Relaxed structures: Mo7CrN8

Biaxial strain was applied to Mo7CrN8 in the (001) plane. Positive strain is tensile. Indices refer to the conventional cell of the ordered crystal (Pmm2). On the hexagonal axes of the simpler crystal in which Cr and Mo aren't told apart, (001) is of the type {10-10}. The atoms and the rest of the lattice relaxed, so that the only stress is the imposed one.

Mo7CrN8 (Pmm2), -1.2% biaxial strain in the (001) plane, relaxed in PBEsol (VASP):
{"group": "Pmm2", "cell": {"a": 2.777, "b": 11.074, "c": 4.91}, "sites": [["Cr", "1b", 0, 0.5, 0.9994], ["Mo", "1a", 0, 0, 0.0007], ["Mo", "1c", 0.5, 0, 0.5], ["Mo", "1d", 0.5, 0.5, 0.5], ["Mo", "2g", 0, 0.255, 0.0003], ["Mo", "2h", 0.5, 0.2525, 0.4998], ["N", "2g", 0, 0.1226, 0.6687], ["N", "2g", 0, 0.3822, 0.3255], ["N", "2h", 0.5, 0.1225, 0.1681], ["N", "2h", 0.5, 0.3833, 0.8375]]}

Mo7CrN8 (Pmm2), +1.2% biaxial strain in the (001) plane, relaxed in PBEsol (VASP):
{"group": "Pmm2", "cell": {"a": 2.845, "b": 11.343, "c": 4.831}, "sites": [["Cr", "1b", 0, 0.5, 0.0037], ["Mo", "1a", 0, 0, 0.9985], ["Mo", "1c", 0.5, 0, 0.4972], ["Mo", "1d", 0.5, 0.5, 0.5024], ["Mo", "2g", 0, 0.2554, 0.0007], ["Mo", "2h", 0.5, 0.2523, 0.4998], ["N", "2g", 0, 0.122, 0.6637], ["N", "2g", 0, 0.3828, 0.3306], ["N", "2h", 0.5, 0.1217, 0.1635], ["N", "2h", 0.5, 0.3828, 0.8408]]}

Mo7CrN8 (Pmm2), +2.4% biaxial strain in the (001) plane, relaxed in PBEsol (VASP):
{"group": "Pmm2", "cell": {"a": 2.878, "b": 11.478, "c": 4.793}, "sites": [["Cr", "1b", 0, 0.5, 0.0058], ["Mo", "1a", 0, 0, 0.9974], ["Mo", "1c", 0.5, 0, 0.496], ["Mo", "1d", 0.5, 0.5, 0.5039], ["Mo", "2g", 0, 0.2558, 0.0012], ["Mo", "2h", 0.5, 0.2521, 0.4991], ["N", "2g", 0, 0.1217, 0.6616], ["N", "2g", 0, 0.3832, 0.3327], ["N", "2h", 0.5, 0.1211, 0.1616], ["N", "2h", 0.5, 0.3825, 0.8424]]}

Mo7CrN8 (Pmm2), +2.4% biaxial strain in the (001) plane, other dimensions held, relaxed in PBEsol (VASP):
{"group": "Pmm2", "cell": {"a": 2.878, "b": 11.478, "c": 4.869}, "sites": [["Cr", "1b", 0, 0.5, 0.0047], ["Mo", "1a", 0, 0, 0.9981], ["Mo", "1c", 0.5, 0, 0.4966], ["Mo", "1d", 0.5, 0.5, 0.503], ["Mo", "2g", 0, 0.2559, 0.0013], ["Mo", "2h", 0.5, 0.2522, 0.4993], ["N", "2g", 0, 0.1215, 0.6632], ["N", "2g", 0, 0.383, 0.3312], ["N", "2h", 0.5, 0.1209, 0.1633], ["N", "2h", 0.5, 0.3822, 0.8404]]}
